Crystal record: YbGePCl (R3m)

YbGePCl was derived from YbGeAsCl (R3m; itself made from YbTe by substitution) by replacing As by P.

How was it computed?
The geometry is from rev-vdW-DF2 (VASP, 500 eV cutoff) under symmetry constraints.

Computing times, on virtual CPUs of a shared server
Method | k-points | One run
rev-vdW-DF2 (VASP) | 9×9×9 | 2.8 min on 1 CPU
One run is the wall time to compute the 4-atom cell from scratch, at fixed geometry with those k-points, plus any analysis of its bands, orbitals and charges, which differs between methods.

A machine-learned potential finds that this structure, once disturbed, distorts and gains at least 8 meV per atom. The formation energy's elemental references include orthorhombic P. rev-vdW-DF2: The 4f electrons are frozen in the core as in Yb2+, so there are no 4f levels or moments. rev-vdW-DF2 (VASP): With the Yb_2 pseudopotential, volumes can be far from those in all-electron runs with the same functional: YbO's is 5% smaller and YbF2's over 10% smaller, while YbS's is 4% larger.

What does the calculation predict?
Property | rev-vdW-DF2
Band gap (eV) | 1.14
Formation energy (eV/atom) | −1.280
Volume per atom (Å³) | 23.87
Harmonic-mean electron mass (m_e) | 0.394
Harmonic-mean hole mass (m_e) | 0.77

In rev-vdW-DF2 the gap is indirect.

Where are the atoms?
The crystal is trigonal (R3m). Its primitive cell in POSCAR format:
YbGePCl
1.0
-1.9057 3.3007 0
1.9057 3.3007 0
-1.9057 -1.1002 -7.5894
Cl Ge P Yb
1 1 1 1
Direct
0.5209 0.9582 0.4374
0.7229 0.5542 0.8313
0.0012 0.9976 0.9965
0.255 0.4899 0.2349

Yb has 3 Cl at 2.68 and 3 P at 2.85 Å; Ge has 3 P at 2.53 Å.